BeCu2S2 (I4/mmm)

BeCu2S2 was built from BaCu2S2 (I4/mmm) by replacing Ba by Be.

VASP relaxed the cell in r2SCAN, with PBE PAW potentials (Be, S, Cu), a 520 eV cutoff, Gaussian smearing of 0.1 eV. A copy was also relaxed with PBEsol (VASP) and the machine-learned potential PET-OMat-S.

Computing times, on virtual CPUs of a shared server
Method | k-points | One run
r2SCAN (VASP) | 11×11×11 | not given
r2SCAN (GPAW) | 11×11×11 | 6.2 min on 8 CPUs
PBEsol (VASP) | 11×11×11 | not given
r2SCAN+rVV10 (VASP) | 11×11×11 | not given
PET-OMat-S | n/a | 1.1 s on 1 CPU
One run is the wall time to compute the 5-atom cell from scratch, at fixed geometry with those k-points, plus any analysis of its bands, orbitals and charges, which differs between methods.

A machine-learned potential finds that this structure, once disturbed, distorts and gains at least 609 meV per atom. The density of states is a broadened average over interpolated bands, and can be 20% or more from the value at the Fermi level itself. The formation energy's elemental references include the S8 molecule.

Formation energy (eV/atom): r2SCAN gives 0.239, PBEsol gives 0.208, PET-OMat-S gives 0.262
Volume per atom (Å³): r2SCAN gives 14.45, PBEsol gives 14.00, PET-OMat-S gives 14.52
Density of states at E_F (states/eV per atom): r2SCAN gives 0.24, PBEsol gives 0.29
Highest phonon at Γ (cm⁻¹): PBEsol gives 316, PET-OMat-S gives 297

It has no band gap in r2SCAN, and the states at the Fermi level are mainly S p and Cu d.

At 0 K, PBEsol finds it unstable, with imaginary vibration at the zone centre (down to 332i cm⁻¹). In r2SCAN it is unstable against its elements.

Tetragonal, I4/mmm (No. 139), with a = 3.395 Å, c = 12.539 Å
S 4e (0, 0, 0.3850)
Cu 4d (0, 1/2, 1/4)
Be 2a (0, 0, 0)